BNbC2 (P63mc)

This crystal was built from BVC2 (P63mc; itself made from SiC by substitution) by replacing V by Nb.

How was it computed?
GPAW relaxed the cell in PBEsol, with GPAW's PBE PAW data sets, plane waves to 500 eV, Gaussian smearing of 0.02 eV. A copy was also relaxed with the machine-learned potential PET-OMat-S and RPBE (our DFT code).

Computing times, on virtual CPUs of a shared Intel Xeon (Granite Rapids) server
Method | k-points | One run
PBEsol (GPAW) | 11×11×3 | not given
RPBE (our DFT code) | 11×11×3 | 21 s on 1 CPU
HSEsol (our DFT code) | 6×6×2 | 68 s on 1 CPU
PET-OMat-S | n/a | under 1 s on 1 CPU
One run is the wall time to compute the 8-atom cell from scratch, at fixed geometry with those k-points, plus any analysis of its bands, orbitals and charges, which differs between methods.

A machine-learned potential finds that this structure, once disturbed, distorts and gains at least 310 meV per atom. The formation energy's elemental references include diamond-cubic C.

What does the calculation predict?
Property | Method and value
Formation energy (eV/atom) | PBEsol gives 0.543, PET-OMat-S gives 0.613, RPBE gives 0.484
Volume per atom (Å³) | PBEsol gives 10.04, PET-OMat-S gives 10.62, RPBE gives 10.60
Highest TO phonon at Γ (cm⁻¹) | PBEsol gives 846, PET-OMat-S gives 808, RPBE gives 835

It has no band gap in PBEsol.

What is known of its stability?
At 0 K, PBEsol finds it unstable, with imaginary vibration at the zone centre (down to 98i cm⁻¹). In PBEsol it is unstable against its elements.

Where are the atoms?
The crystal is hexagonal (P63mc). Its primitive cell in extended XYZ format, in Å:
8
Lattice="3.0641 0 0 -1.532 2.6536 0 0 0 9.8825" pbc="T T T"
B 1.532 0.885 9.324
B 0 1.769 4.383
C 1.532 0.885 7.704
C 0 1.769 2.763
C 0 0 4.692
C 0 0 9.633
Nb 0 0 6.702
Nb 0 0 1.76

Nb has 4 C at 2.01 to 2.03 Å; B has 4 C at 1.62 to 1.80 Å.